Computed properties of Mo2Si3C5 (R3m)

The starting structure is that of SiC (R3m), with 2/5 of the Si replaced by Mo in one ordered arrangement.

We optimised the atoms and lattice with plane-wave PBE in VASP, keeping the symmetry. For comparison we relaxed it with the machine-learned potential MACE-MPA-0.

Computing times, on virtual CPUs of a shared server
Method | k-points | One run
PBE (VASP) | 12×12×12 | 3.3 min on 2 CPUs
r2SCAN (VASP) | 12×12×12 | 5.4 min on 4 CPUs
MACE-MPA-0 | n/a | under 1 s on 1 CPU
One run is the wall time to compute the 10-atom cell from scratch, at fixed geometry with those k-points, plus any analysis of its bands, orbitals and charges, which differs between methods.

The density of states is a broadened average over interpolated bands, and can be 20% or more from the value at the Fermi level itself. The formation energy's elemental references include diamond-cubic C.

The crystal is trigonal (R3m). Its primitive cell in POSCAR format:
Mo2Si3C5
1.0
1.5588 2.6999 0
-1.5588 2.6999 0
0 -1.7999 13.5878
C Si Mo
5 3 2
Direct
0.1352 0.1352 0.4056
0.4065 0.4065 0.2195
0.5923 0.5923 0.777
0.8639 0.8639 0.5918
0.9981 0.9981 0.9944
0.0879 0.0879 0.2638
0.5456 0.5456 0.6369
0.8167 0.8167 0.4502
0.3545 0.3545 0.0634
0.9492 0.9492 0.8475

Method | Formation energy (eV/atom) | Volume per atom (Å³) | Density of states at E_F (states/eV per atom)
PBE | 0.092 | 11.44 | 0.39
MACE-MPA-0 | 0.027 | 11.32 | n/a

It has no band gap in PBE, and the states at the Fermi level are mainly Mo d.

At 0 K, MACE-MPA-0 finds it unstable, with imaginary vibration at the zone centre (down to 90i cm⁻¹). In PBE it is unstable against its elements.